Trigonal Nb2Se3Te from first principles

This crystal was modelled from Nb2Se3Te (P3m1; itself made from NbSe2 by substitution) by rearranging the Se and Te atoms into a pattern of space group P-3m1.

How was it computed?
The geometry is from PBE+D3(BJ) (GPAW, 450 eV cutoff) under symmetry constraints.

Computing times, on virtual CPUs of a shared server
Method | k-points | One run
PBE+D3(BJ) (GPAW) | 11×11×1 | 3.2 min on 2 CPUs
One run is the wall time to compute the 12-atom cell from scratch, at fixed geometry with those k-points, plus any analysis of its bands, orbitals and charges, which differs between methods.

The density of states is a broadened average over interpolated bands, and can be 20% or more from the value at the Fermi level itself. The k-mesh alone can make changes of about 3% in the density of states, so its trend here is hardly resolved.

Where are the atoms?
The crystal is trigonal (P-3m1). Its primitive cell in POSCAR format:
Nb2Se3Te
1.0
3.4662 0 0
-1.7331 3.0018 0
0 0 24.7612
Se Te Nb
6 2 4
Direct
0.6667 0.3333 0.0596
0 0 0.3023
0 0 0.8013
0.6667 0.3333 0.1934
0.6667 0.3333 0.6944
0 0 0.4361
0.6667 0.3333 0.5507
0 0 0.945
0.3333 0.6667 0.3693
0.3333 0.6667 0.8672
0.3333 0.6667 0.1263
0.3333 0.6667 0.6284

What does the calculation predict?
Property | PBE+D3(BJ)
Formation energy (eV/atom) | −0.755
Volume per atom (Å³) | 21.47
Density of states within 0.4 eV of E_F (states/eV per atom) | 0.74

It has no band gap in PBE+D3(BJ), and the states at the Fermi level are mainly Nb d.